In3Al2NP4 (Cm)

The starting structure is that of InP (F-43m), with 2/5 of the In replaced by Al and 1/5 of the P replaced by N in one ordered arrangement.

The geometry is from HSE06 (our DFT code, 420 eV cutoff) under symmetry constraints. Single-point runs followed with the hybrid HSE12+SOC (our DFT code). Values from r2SCAN (our DFT code) follow a separate relaxation.

Computing times, on virtual CPUs of a shared AMD EPYC server
Method | k-points | One run
HSE06 (our DFT code) | 7×7×7 | 2.5 min on 8 CPUs
HSE06 (VASP) | 4×4×4 | not given
r2SCAN (our DFT code) | 7×7×7 | 2.4 min on 1 CPU
r2SCAN-L (VASP) | 7×7×7 | not given
r2SCAN+rVV10 (our DFT code) | 7×7×7 | 80 s on 1 CPU
HSE12+SOC (our DFT code) | 4×4×4 | 4.6 min on 6 CPUs
One run is the wall time to compute the 10-atom cell from scratch, at fixed geometry with those k-points, plus any analysis of its bands, orbitals and charges, which differs between methods. Semilocal runs correct the energies, forces and stresses of HSE06 (VASP) and HSE12+SOC (our DFT code) for a coarse k-mesh, and a single run's time leaves them out.

The formation energy's elemental references include orthorhombic P. HSE12 is a refit of the screened hybrid HSE06, with more exact exchange.

{"space_group": "Cm (No. 8)", "abc_angstrom": [12.967, 3.921, 9.483], "angles": [90, 119.28, 90], "sites": [["N", "2a", 0.2006, 0, 0.0283], ["Al", "2a", 0.2021, 0, 0.8318], ["Al", "2a", 0.5978, 0, 0.4135], ["P", "2a", 0.3965, 0, 0.8588], ["P", "2a", 0.6133, 0, 0.6736], ["P", "2a", 0.7811, 0, 0.4224], ["P", "2a", 0.0056, 0, 0.2646], ["In", "2a", 0.0248, 0, 0.0087], ["In", "2a", 0.3951, 0, 0.5923], ["In", "2a", 0.783, 0, 0.1559]]}

At 0 K, PBEsol in our DFT code finds no imaginary vibration at the zone centre.

Method | Band gap (eV) | Formation energy (eV/atom) | Volume per atom (Å³) | Harmonic-mean electron mass (m_e)
HSE06 | 1.26 | −0.407 | 21.03 | n/a
r2SCAN | 0.88 | −0.464 | 21.11 | 0.131
HSE12+SOC | 1.54 | n/a | n/a | 0.152

In HSE06 the gap is direct; the valence edge is mainly P p; the conduction edge is mainly In s and P s. Local-orbital LDA in the program CP2K disagrees on the band gap, giving 0.37 eV. PBEsol in our DFT code disagrees on the band gap, giving 0.48 eV.